Relaxed structures: Ag3Al5

In Ag3Al5, every Ag atom was replaced by Cu or Ru. Each began in the structure of Ag3Al5, and the atoms and the lattice relaxed within its symmetry.

Ag3Al5 (Amm2), relaxed in r2SCAN (our DFT code):
{"group": "Amm2", "cell": {"a": 2.987, "b": 7.95, "c": 11.059}, "sites": [["Ag", "2a", 0, 0, 0.002], ["Ag", "4e", 0.5, 0.2446, 0.6364], ["Al", "2a", 0, 0, 0.2572], ["Al", "2a", 0, 0, 0.5026], ["Al", "2a", 0, 0, 0.7582], ["Al", "4e", 0.5, 0.2495, 0.3846]]}

Ag3Al5 (Amm2), relaxed in PBEsol (our DFT code):
{"group": "Amm2", "cell": {"a": 3.012, "b": 7.91, "c": 10.942}, "sites": [["Ag", "2a", 0, 0, 0.0014], ["Ag", "4e", 0.5, 0.2458, 0.6371], ["Al", "2a", 0, 0, 0.2551], ["Al", "2a", 0, 0, 0.503], ["Al", "2a", 0, 0, 0.7565], ["Al", "4e", 0.5, 0.2487, 0.8859]]}

Ag3Al5 (Amm2), relaxed in AM05 (VASP):
{"group": "Amm2", "cell": {"a": 2.969, "b": 7.907, "c": 11.04}, "sites": [["Ag", "2a", 0, 0, 0.0019], ["Ag", "4e", 0.5, 0.2455, 0.6366], ["Al", "2a", 0, 0, 0.2561], ["Al", "2a", 0, 0, 0.5031], ["Al", "2a", 0, 0, 0.7572], ["Al", "4e", 0.5, 0.2491, 0.8852]]}

Ag3Al5 (Amm2), relaxed in BEEF-vdW (VASP):
{"group": "Amm2", "cell": {"a": 3.011, "b": 8.038, "c": 11.313}, "sites": [["Ag", "2a", 0, 0, 0.0016], ["Ag", "4e", 0.5, 0.2445, 0.6363], ["Al", "2a", 0, 0, 0.2596], ["Al", "2a", 0, 0, 0.502], ["Al", "2a", 0, 0, 0.759], ["Al", "4e", 0.5, 0.248, 0.3837]]}

Ag3Al5 (Amm2), relaxed in r2SCAN+SOC (our DFT code):
{"group": "Amm2", "cell": {"a": 2.991, "b": 7.946, "c": 11.045}, "sites": [["Ag", "2a", 0, 0, 0.002], ["Ag", "4e", 0.5, 0.2446, 0.6364], ["Al", "2a", 0, 0, 0.2571], ["Al", "2a", 0, 0, 0.5026], ["Al", "2a", 0, 0, 0.7582], ["Al", "4e", 0.5, 0.2495, 0.3846]]}

Ag3Al5 (Amm2), relaxed in HSE06 (our DFT code):
{"group": "Amm2", "cell": {"a": 2.949, "b": 7.984, "c": 11.351}, "sites": [["Ag", "2a", 0, 0, 0.0009], ["Ag", "4e", 0.5, 0.2452, 0.637], ["Al", "2a", 0, 0, 0.2575], ["Al", "2a", 0, 0, 0.5035], ["Al", "2a", 0, 0, 0.7572], ["Al", "4e", 0.5, 0.2489, 0.8845]]}

Ag3Al5 (Amm2), relaxed in HISS (our DFT code):
{"group": "Amm2", "cell": {"a": 2.937, "b": 7.97, "c": 11.354}, "sites": [["Ag", "2a", 0, 0, 0.0013], ["Ag", "4e", 0.5, 0.2451, 0.6366], ["Al", "2a", 0, 0, 0.2582], ["Al", "2a", 0, 0, 0.5033], ["Al", "2a", 0, 0, 0.7578], ["Al", "4e", 0.5, 0.2492, 0.8841]]}

Cu3Al5 (Amm2), relaxed in r2SCAN (our DFT code):
{"group": "Amm2", "cell": {"a": 2.889, "b": 7.506, "c": 10.362}, "sites": [["Al", "2a", 0, 0, 0.246], ["Al", "2a", 0, 0, 0.5072], ["Al", "2a", 0, 0, 0.755], ["Al", "4e", 0.5, 0.2407, 0.8891], ["Cu", "2a", 0, 0, 0.0041], ["Cu", "4e", 0.5, 0.2483, 0.6358]]}

Cu3Al5 (Amm2), relaxed in PBEsol (our DFT code):
{"group": "Amm2", "cell": {"a": 2.905, "b": 7.499, "c": 10.328}, "sites": [["Al", "2a", 0, 0, 0.245], ["Al", "2a", 0, 0, 0.507], ["Al", "2a", 0, 0, 0.7544], ["Al", "4e", 0.5, 0.2397, 0.8898], ["Cu", "2a", 0, 0, 0.0037], ["Cu", "4e", 0.5, 0.2493, 0.6362]]}

Cu3Al5 (Amm2), relaxed in AM05 (VASP):
{"group": "Amm2", "cell": {"a": 2.886, "b": 7.494, "c": 10.395}, "sites": [["Al", "2a", 0, 0, 0.246], ["Al", "2a", 0, 0, 0.5073], ["Al", "2a", 0, 0, 0.7544], ["Al", "4e", 0.5, 0.24, 0.8893], ["Cu", "2a", 0, 0, 0.0046], ["Cu", "4e", 0.5, 0.2495, 0.6355]]}

Cu3Al5 (Amm2), relaxed in BEEF-vdW (VASP):
{"group": "Amm2", "cell": {"a": 2.936, "b": 7.613, "c": 10.47}, "sites": [["Al", "2a", 0, 0, 0.247], ["Al", "2a", 0, 0, 0.5068], ["Al", "2a", 0, 0, 0.7557], ["Al", "4e", 0.5, 0.2422, 0.8884], ["Cu", "2a", 0, 0, 0.0034], ["Cu", "4e", 0.5, 0.2487, 0.6361]]}

Cu3Al5 (Amm2), relaxed in r2SCAN+SOC (our DFT code):
{"group": "Amm2", "cell": {"a": 2.89, "b": 7.504, "c": 10.359}, "sites": [["Al", "2a", 0, 0, 0.246], ["Al", "2a", 0, 0, 0.5072], ["Al", "2a", 0, 0, 0.755], ["Al", "4e", 0.5, 0.2407, 0.8891], ["Cu", "2a", 0, 0, 0.004], ["Cu", "4e", 0.5, 0.2483, 0.6358]]}

Cu3Al5 (Amm2), relaxed in HSE06 (our DFT code):
{"group": "Amm2", "cell": {"a": 2.829, "b": 7.61, "c": 10.701}, "sites": [["Al", "2a", 0, 0, 0.2472], ["Al", "2a", 0, 0, 0.5076], ["Al", "2a", 0, 0, 0.7539], ["Al", "4e", 0.5, 0.2408, 0.8886], ["Cu", "2a", 0, 0, 0.0054], ["Cu", "4e", 0.5, 0.2484, 0.6354]]}

Cu3Al5 (Amm2), relaxed in HISS (our DFT code):
{"group": "Amm2", "cell": {"a": 2.817, "b": 7.588, "c": 10.687}, "sites": [["Al", "2a", 0, 0, 0.2476], ["Al", "2a", 0, 0, 0.5076], ["Al", "2a", 0, 0, 0.7541], ["Al", "4e", 0.5, 0.2409, 0.8884], ["Cu", "2a", 0, 0, 0.0055], ["Cu", "4e", 0.5, 0.2481, 0.6351]]}

Ru3Al5 (Amm2), relaxed in PBEsol (our DFT code):
{"group": "Amm2", "cell": {"a": 2.956, "b": 7.146, "c": 10.666}, "sites": [["Al", "2a", 0, 0, 0.2387], ["Al", "2a", 0, 0, 0.5133], ["Al", "2a", 0, 0, 0.7593], ["Al", "4e", 0.5, 0.2399, 0.8882], ["Ru", "2a", 0, 0, 0.0017], ["Ru", "4e", 0.5, 0.2279, 0.6363]]}

Ru3Al5 (Amm2), relaxed in AM05 (VASP):
{"group": "Amm2", "cell": {"a": 2.946, "b": 7.132, "c": 10.679}, "sites": [["Al", "2a", 0, 0, 0.2391], ["Al", "2a", 0, 0, 0.5133], ["Al", "2a", 0, 0, 0.7594], ["Al", "4e", 0.5, 0.2407, 0.8879], ["Ru", "2a", 0, 0, 0.0021], ["Ru", "4e", 0.5, 0.2282, 0.6361]]}

Ru3Al5 (Amm2), relaxed in BEEF-vdW (VASP):
{"group": "Amm2", "cell": {"a": 2.994, "b": 7.205, "c": 10.755}, "sites": [["Al", "2a", 0, 0, 0.2399], ["Al", "2a", 0, 0, 0.5125], ["Al", "2a", 0, 0, 0.7596], ["Al", "4e", 0.5, 0.2404, 0.8877], ["Ru", "2a", 0, 0, 0.0006], ["Ru", "4e", 0.5, 0.2273, 0.637]]}

Ru3Al5 (Amm2), relaxed in r2SCAN+SOC (our DFT code):
{"group": "Amm2", "cell": {"a": 2.974, "b": 7.091, "c": 10.732}, "sites": [["Al", "2a", 0, 0, 0.2385], ["Al", "2a", 0, 0, 0.5144], ["Al", "2a", 0, 0, 0.7596], ["Al", "4e", 0.5, 0.2409, 0.8877], ["Ru", "2a", 0, 0, 0.9998], ["Ru", "4e", 0.5, 0.2278, 0.6372]]}

Ru3Al5 (Amm2), relaxed in HSE06 (our DFT code):
{"group": "Amm2", "cell": {"a": 2.981, "b": 7.093, "c": 10.67}, "sites": [["Al", "2a", 0, 0, 0.2362], ["Al", "2a", 0, 0, 0.5153], ["Al", "2a", 0, 0, 0.7593], ["Al", "4e", 0.5, 0.2375, 0.8889], ["Ru", "2a", 0, 0, 0.9992], ["Ru", "4e", 0.5, 0.2252, 0.6371]]}

Ru3Al5 (Amm2), held on the lattice of Ag3Al5, relaxed in r2SCAN (our DFT code):
{"group": "Amm2", "cell": {"a": 2.987, "b": 7.948, "c": 11.063}, "sites": [["Al", "2a", 0, 0, 0.224], ["Al", "2a", 0, 0, 0.5214], ["Al", "2a", 0, 0, 0.7586], ["Al", "4e", 0.5, 0.2292, 0.8933], ["Ru", "2a", 0, 0, 0.9944], ["Ru", "4e", 0.5, 0.2276, 0.6385]]}

Ru3Al5 (Amm2), held on the lattice of Ag3Al5, relaxed in PBEsol (our DFT code):
{"group": "Amm2", "cell": {"a": 3.011, "b": 7.91, "c": 10.943}, "sites": [["Al", "2a", 0, 0, 0.227], ["Al", "2a", 0, 0, 0.5193], ["Al", "2a", 0, 0, 0.7577], ["Al", "4e", 0.5, 0.2281, 0.8932], ["Ru", "2a", 0, 0, 0.9963], ["Ru", "4e", 0.5, 0.2293, 0.6377]]}

Ru3Al5 (Amm2), held on the lattice of Ag3Al5, relaxed in AM05 (VASP):
{"group": "Amm2", "cell": {"a": 2.97, "b": 7.906, "c": 11.039}, "sites": [["Al", "2a", 0, 0, 0.2263], ["Al", "2a", 0, 0, 0.521], ["Al", "2a", 0, 0, 0.7574], ["Al", "4e", 0.5, 0.2304, 0.8926], ["Ru", "2a", 0, 0, 0.9954], ["Ru", "4e", 0.5, 0.2345, 0.6384]]}

Ru3Al5 (Amm2), held on the lattice of Ag3Al5, relaxed in BEEF-vdW (VASP):
{"group": "Amm2", "cell": {"a": 3.009, "b": 8.04, "c": 11.317}, "sites": [["Al", "2a", 0, 0, 0.2196], ["Al", "2a", 0, 0, 0.5242], ["Al", "2a", 0, 0, 0.7585], ["Al", "4e", 0.5, 0.2299, 0.8935], ["Ru", "2a", 0, 0, 0.9907], ["Ru", "4e", 0.5, 0.2301, 0.641]]}

Ru3Al5 (Amm2), held on the lattice of Ag3Al5, relaxed in r2SCAN+SOC (our DFT code):
{"group": "Amm2", "cell": {"a": 2.99, "b": 7.947, "c": 11.046}, "sites": [["Al", "2a", 0, 0, 0.2248], ["Al", "2a", 0, 0, 0.5208], ["Al", "2a", 0, 0, 0.7586], ["Al", "4e", 0.5, 0.2291, 0.8932], ["Ru", "2a", 0, 0, 0.9948], ["Ru", "4e", 0.5, 0.2273, 0.6382]]}

Ru3Al5 (Amm2), held on the lattice of Ag3Al5, relaxed in HSE06 (our DFT code):
{"group": "Amm2", "cell": {"a": 2.947, "b": 7.986, "c": 11.356}, "sites": [["Al", "2a", 0, 0, 0.2071], ["Al", "2a", 0, 0, 0.5323], ["Al", "2a", 0, 0, 0.7604], ["Al", "4e", 0.5, 0.2249, 0.8978], ["Ru", "2a", 0, 0, 0.988], ["Ru", "4e", 0.5, 0.222, 0.6392]]}

Ru3Al5 (Amm2), held on the lattice of Ag3Al5, relaxed in HISS (our DFT code):
{"group": "Amm2", "cell": {"a": 2.937, "b": 7.97, "c": 11.354}, "sites": [["Al", "2a", 0, 0, 0.2113], ["Al", "2a", 0, 0, 0.5275], ["Al", "2a", 0, 0, 0.7592], ["Al", "4e", 0.5, 0.2261, 0.9007], ["Ru", "2a", 0, 0, 0.9939], ["Ru", "4e", 0.5, 0.2119, 0.6344]]}
